Relaxed structures: YSc3Ni4

Films of YSc3Ni4 with (10-10) faces were cut to different thicknesses. Each has the bulk's composition, and bare surfaces. Indices refer to the conventional cell of the ordered crystal (R-3m). The in-plane lattice was held at the bulk's, and all atoms relaxed.

YSc3Ni4 (R-3m), relaxed in PBEsol:
{"group": "R-3m", "cell": {"a": 4.44, "c": 22.69}, "sites": [["Ni", "6c", 0, 0, 0.1274], ["Ni", "6c", 0, 0, 0.3869], ["Sc", "3b", 0, 0, 0.5], ["Sc", "6c", 0, 0, 0.2463], ["Y", "3a", 0, 0, 0]]}

The (10-10) surface of YSc3Ni4 (R-3m), 3.8 Å film, relaxed in r2SCAN:
24
Lattice="4.4639 0 0 0 23.086 0 0 0 15.5635" pbc="T T F"
Sc 2.232 4.447 6.314
Sc 2.232 10.861 6.263
Sc 2.232 21.085 6.316
Y 2.232 15.59 6.467
Ni 2.232 0.449 6.745
Ni 2.232 18.258 7.02
Sc 0 1.754 7.193
Ni 0 22.035 7.501
Ni 2.232 12.794 7.702
Ni 0 4.582 7.758
Ni 2.232 6.339 7.777
Y 0 7.695 7.782
Ni 2.232 9.052 7.786
Ni 0 10.809 7.806
Sc 0 19.238 7.782
Ni 2.232 2.597 7.861
Ni 0 16.441 8.062
Sc 0 13.636 8.371
Ni 2.232 20.219 8.543
Ni 2.232 14.941 8.818
Y 2.232 22.886 9.096
Sc 2.232 10.944 9.25
Sc 2.232 17.392 9.248
Sc 2.232 4.53 9.3

The (10-10) surface of YSc3Ni4 (R-3m), 3.8 Å film, relaxed in PBEsol:
24
Lattice="4.4398 0 0 0 22.6903 0 0 0 15.5635" pbc="T T F"
Sc 2.22 10.653 6.243
Sc 2.22 4.328 6.336
Sc 2.22 20.692 6.306
Y 2.22 15.312 6.483
Ni 2.22 0.432 6.72
Ni 2.22 17.937 7.012
Sc 0 1.707 7.177
Ni 0 21.655 7.492
Ni 2.22 12.593 7.645
Ni 0 4.499 7.775
Ni 2.22 6.234 7.767
Y 0 7.563 7.782
Ni 2.22 8.893 7.796
Ni 0 10.628 7.788
Sc 0 18.909 7.782
Ni 2.22 2.534 7.918
Ni 0 16.162 8.072
Sc 0 13.42 8.386
Ni 2.22 19.88 8.551
Ni 2.22 14.695 8.843
Y 2.22 22.505 9.08
Sc 2.22 10.799 9.228
Sc 2.22 4.473 9.32
Sc 2.22 17.125 9.258

The (10-10) surface of YSc3Ni4 (R-3m), 5.1 Å film, relaxed in r2SCAN:
32
Lattice="4.4639 0 0 0 23.086 0 0 0 16.8452" pbc="T T F"
Sc 2.232 10.522 6.12
Y 2.232 15.832 6.381
Ni 2.232 6.047 6.462
Ni 2.232 12.978 6.639
Y 0 7.897 6.829
Sc 2.232 3.608 7.105
Ni 2.232 18.535 7.07
Sc 2.232 21.237 7.12
Ni 2.232 0.717 7.489
Ni 0 5.149 7.488
Ni 0 10.776 7.527
Sc 0 13.531 7.523
Sc 0 19.001 7.932
Sc 0 1.364 8.05
Ni 0 16.209 8.093
Ni 2.232 9.119 8.248
Ni 0 21.662 8.597
Sc 2.232 6.331 8.795
Ni 2.232 14.573 8.752
Sc 2.232 11.78 8.913
Sc 2.232 17.25 9.322
Ni 2.232 20.006 9.318
Ni 2.232 2.546 9.357
Ni 0 6.978 9.356
Sc 0 4.087 9.74
Sc 0 9.544 9.726
Ni 0 12.247 9.775
Y 2.232 22.885 10.016
Ni 0 17.803 10.206
Ni 0 1.649 10.383
Y 0 14.95 10.464
Sc 0 20.26 10.725

The (10-10) surface of YSc3Ni4 (R-3m), 5.1 Å film, relaxed in PBEsol:
32
Lattice="4.4398 0 0 0 22.6903 0 0 0 16.8452" pbc="T T F"
Sc 2.22 10.104 6.345
Y 2.22 15.493 6.404
Ni 2.22 6.038 6.592
Sc 2.22 3.577 6.699
Ni 2.22 12.601 6.764
Sc 2.22 20.971 6.946
Ni 2.22 18.24 6.973
Y 0 7.555 7.077
Ni 2.22 0.861 7.307
Sc 0 13.227 7.612
Ni 0 4.68 7.706
Ni 0 10.453 7.714
Sc 0 18.756 7.808
Sc 0 1.715 7.923
Ni 0 15.93 8.073
Ni 0 21.503 8.362
Ni 2.22 8.751 8.484
Ni 2.22 14.324 8.772
Sc 2.22 5.849 8.922
Sc 2.22 11.497 9.037
Ni 2.22 2.884 9.139
Ni 2.22 19.801 9.131
Sc 2.22 17.027 9.233
Ni 0 6.702 9.538
Y 2.22 0.008 9.769
Sc 0 9.283 9.899
Ni 0 12.013 9.872
Sc 0 3.986 10.146
Ni 0 17.653 10.081
Ni 0 1.525 10.253
Y 0 14.761 10.441
Sc 0 20.15 10.5

The (10-10) surface of YSc3Ni4 (R-3m), 6.4 Å film, relaxed in r2SCAN:
40
Lattice="4.4639 0 0 0 23.086 0 0 0 18.127" pbc="T T F"
Sc 2.232 3.806 6.431
Sc 2.232 10.106 6.444
Ni 2.232 6.377 6.547
Y 2.232 15.596 6.552
Sc 2.232 21.073 6.619
Ni 2.232 1.123 6.703
Ni 2.232 12.711 6.898
Ni 2.232 18.439 6.986
Y 0 7.7 7.384
Sc 0 1.917 7.69
Ni 0 4.68 7.66
Ni 0 10.587 7.796
Sc 0 13.475 7.905
Sc 0 19.112 7.914
Ni 0 21.804 7.881
Ni 0 16.236 8.128
Sc 2.232 5.771 8.861
Ni 2.232 8.77 8.902
Ni 2.232 2.937 8.974
Y 2.232 0 9.063
Sc 2.232 11.543 9.063
Ni 2.232 14.316 9.225
Ni 2.232 20.149 9.153
Sc 2.232 17.315 9.266
Ni 0 6.85 9.999
Ni 0 1.282 10.246
Sc 0 3.974 10.213
Sc 0 9.611 10.222
Ni 0 12.499 10.331
Sc 0 21.169 10.437
Ni 0 18.406 10.467
Y 0 15.386 10.743
Ni 2.232 4.647 11.141
Ni 2.232 10.375 11.229
Ni 2.232 21.963 11.424
Sc 2.232 2.013 11.508
Y 2.232 7.49 11.575
Ni 2.232 16.709 11.58
Sc 2.232 12.98 11.683
Sc 2.232 19.28 11.696

The (10-10) surface of YSc3Ni4 (R-3m), 6.4 Å film, relaxed in PBEsol:
40
Lattice="4.4398 0 0 0 22.6903 0 0 0 18.127" pbc="T T F"
Sc 2.22 3.812 6.507
Sc 2.22 9.805 6.502
Y 2.22 15.296 6.487
Ni 2.22 6.434 6.631
Sc 2.22 20.755 6.601
Ni 2.22 1.135 6.73
Ni 2.22 12.425 6.873
Ni 2.22 18.113 6.92
Y 0 7.552 7.5
Sc 0 1.896 7.723
Ni 0 4.592 7.782
Ni 0 10.393 7.831
Sc 0 18.797 7.844
Sc 0 13.215 7.856
Ni 0 21.457 7.87
Ni 0 15.955 8.031
Sc 2.22 5.688 8.948
Ni 2.22 2.908 9.012
Ni 2.22 8.588 8.994
Y 2.22 0 9.063
Sc 2.22 11.345 9.063
Ni 2.22 14.103 9.133
Ni 2.22 19.782 9.115
Sc 2.22 17.002 9.178
Ni 0 6.735 10.096
Ni 0 1.233 10.257
Sc 0 3.893 10.283
Sc 0 9.475 10.271
Ni 0 12.297 10.296
Ni 0 18.098 10.345
Sc 0 20.795 10.404
Y 0 15.138 10.627
Ni 2.22 4.578 11.207
Ni 2.22 10.265 11.254
Ni 2.22 21.555 11.397
Sc 2.22 1.935 11.526
Ni 2.22 16.256 11.496
Y 2.22 7.395 11.64
Sc 2.22 12.885 11.625
Sc 2.22 18.878 11.62
